Relaxed structures: Pb4S3Te

The S and Te atoms of Pb4S3Te were arranged in different patterns on the sites that they share. All patterns used one cell of 16 atoms with 8 of these sites, and the atoms and the lattice relaxed.

Pb4S3Te (P-1), relaxed in PBE (VASP):
{"group": "P-1", "cell": {"a": 4.344, "b": 7.52, "c": 7.528, "alpha": 99.49, "beta": 106.73, "gamma": 90.0}, "sites": [["Pb", "2i", 0.1367, 0.3638, 0.2731], ["Pb", "2i", 0.3741, 0.1086, 0.7479], ["S", "1a", 0, 0, 0], ["S", "2i", 0.2416, 0.7484, 0.4831], ["Te", "1e", 0.5, 0.5, 0]]}

Pb4S3Te (Cm), P1 order with 46% unlike pairs, relaxed in PBE (VASP):
{"group": "Cm", "cell": {"a": 15.346, "b": 8.67, "c": 7.566, "beta": 109.2}, "sites": [["Pb", "2a", 0.1136, 0, 0.7422], ["Pb", "2a", 0.1148, 0.5, 0.7233], ["Pb", "2a", 0.361, 0, 0.247], ["Pb", "2a", 0.3698, 0.5, 0.2112], ["Pb", "4b", 0.1193, 0.2238, 0.2629], ["Pb", "4b", 0.3685, 0.2441, 0.759], ["S", "2a", 0.0007, 0, 0.9857], ["S", "2a", 0.258, 0, 0.5212], ["S", "4b", 0.0109, 0.2474, 0.5057], ["S", "4b", 0.261, 0.2471, 0.0049], ["Te", "2a", 0.0099, 0.5, 0.0225], ["Te", "2a", 0.2524, 0.5, 0.482]]}

Pb4S3Te (P1), relaxed in PBE (VASP):
16
Lattice="7.2087 -2.1747 0.0079 -1.3037 4.3456 7.4071 -1.301 -4.3441 7.4067" pbc="T T T"
S 3.286 -2.163 1.866
Pb 1.319 -0.018 2.654
S -0.524 -2.162 3.723
Pb 4.765 -2.177 4.539
Te 2.631 -4.337 5.565
Te 2.63 0.008 5.565
Pb 0.472 -2.175 6.554
Pb 0.471 2.17 6.554
S 5.791 -2.164 7.41
S 5.789 2.181 7.41
Pb 3.935 -4.362 8.457
Pb 3.934 -0.017 8.457
S 1.984 -2.162 9.273
Pb 0.016 -0.017 10.061
S -1.827 -2.161 11.13
Pb 3.463 -2.176 11.946

Pb4S3Te (Cc), P1 order with 42% unlike pairs, relaxed in PBE (VASP):
{"group": "Cc", "cell": {"a": 15.035, "b": 8.679, "c": 7.537, "beta": 109.41}, "sites": [["Pb", "4a", 0.0026, 0.3877, 0.2635], ["Pb", "4a", 0.0078, 0.1376, 0.7423], ["Pb", "4a", 0.2404, 0.3642, 0.754], ["Pb", "4a", 0.2445, 0.1142, 0.2351], ["S", "4a", 0.1235, 0.1227, 0.4819], ["S", "4a", 0.1289, 0.3775, 0.0207], ["S", "4a", 0.3764, 0.1228, 0.0017], ["Te", "4a", 0.3759, 0.3753, 0.5008]]}
